Crystal record: Sr2Hg3ZnGa4 (P-4m2)

Sr2Hg3ZnGa4 was derived from Sr2Au3ZnGa4 (P-4m2) by replacing Au by Hg.

PBEsol: plane-wave DFT (our DFT code), gave the structure
HSE06: hybrid DFT (our DFT code), relaxed for itself
PET-OMat-S: machine-learned potential, relaxed for itself
r2SCAN: meta-GGA DFT (our DFT code), relaxed for itself

Computing times, on virtual CPUs of a shared AMD EPYC server
Method | k-points | One run
PBEsol (our DFT code) | 8×8×3 | 56 s on 1 CPU
MVS (VASP) | 8×8×3 | not given
r2SCAN (our DFT code) | 8×8×3 | 62 s on 1 CPU
HSE06 (our DFT code) | 8×8×3 | 81 s on 8 CPUs
PET-OMat-S | n/a | under 1 s on 1 CPU
One run is the wall time to compute the 10-atom cell from scratch, at fixed geometry with those k-points, plus any analysis of its bands, orbitals and charges, which differs between methods.

PBEsol: This metal's shear constants change too much with the k-mesh or smearing to give. HSE06 tends to make a metal's bands too wide and its moments too large, so a GGA is often nearer to measurement. The density of states is a broadened average over interpolated bands, and can be 20% or more from the value at the Fermi level itself.

The crystal is tetragonal (P-4m2). Its primitive cell in POSCAR format:
Sr2Hg3ZnGa4
1.0
4.4373 0 0
0 4.4373 0
0 0 11.3204
Zn Ga Sr Hg
1 4 2 3
Direct
0.5 0.5 0
0.5 0.5 0.5
0 0 0.5
0 0.5 0.8713
0.5 0 0.1287
0 0.5 0.2433
0.5 0 0.7567
0 0 0
0 0.5 0.6408
0.5 0 0.3592

Property | PBEsol | HSE06 | PET-OMat-S | r2SCAN
Formation energy (eV/atom) | −0.391 | −0.366 | −0.321 | −0.378
Volume per atom (Å³) | 22.29 | 23.25 | 24.08 | 22.82
Bulk modulus (GPa) | 55 | n/a | n/a | 54
Density of states at E_F (states/eV per atom) | 0.34 | 0.31 | n/a | 0.33
Highest phonon at Γ (cm⁻¹) | 189 | n/a | 165 | 185

It has no band gap in PBEsol. It has none in HSE06 either.

At 0 K, PBEsol finds no imaginary vibration at the zone centre, though PET-OMat-S finds a vibration that is very soft or unstable.